Relaxed structures: Hf2TiCN2

In Hf2TiCN2, every Hf atom was replaced by Nb or Ru. Each began in the structure of Hf2TiCN2, and the atoms and the lattice relaxed within its symmetry.

Hf2TiCN2 (I4/mmm), relaxed in r2SCAN (VASP):
{"group": "I4/mmm", "cell": {"a": 3.138, "c": 13.656}, "sites": [["C", "2b", 0, 0, 0.5], ["Hf", "4e", 0, 0, 0.3403], ["N", "4e", 0, 0, 0.1681], ["Ti", "2a", 0, 0, 0]]}

Ru2TiCN2 (I4/mmm), unstable to distortion according to a learned potential, relaxed in PBEsol (VASP):
{"group": "I4/mmm", "cell": {"a": 2.999, "c": 12.805}, "sites": [["C", "2b", 0, 0, 0.5], ["N", "4e", 0, 0, 0.1755], ["Ru", "4e", 0, 0, 0.3429], ["Ti", "2a", 0, 0, 0]]}

Ru2TiCN2 (I4/mmm), held on the lattice of Hf2TiCN2, spin-polarized, relaxed in r2SCAN (VASP):
{"group": "I4/mmm", "cell": {"a": 3.138, "c": 13.656}, "sites": [["C", "2b", 0, 0, 0.5], ["N", "4e", 0, 0, 0.1686], ["Ru", "4e", 0, 0, 0.3476], ["Ti", "2a", 0, 0, 0]]}

Ru2TiCN2 (I4/mmm), held on the lattice of Hf2TiCN2, spin-polarized, relaxed in PBEsol (VASP):
{"group": "I4/mmm", "cell": {"a": 3.124, "c": 13.532}, "sites": [["C", "2b", 0, 0, 0.5], ["N", "4e", 0, 0, 0.1745], ["Ru", "4e", 0, 0, 0.3464], ["Ti", "2a", 0, 0, 0]]}
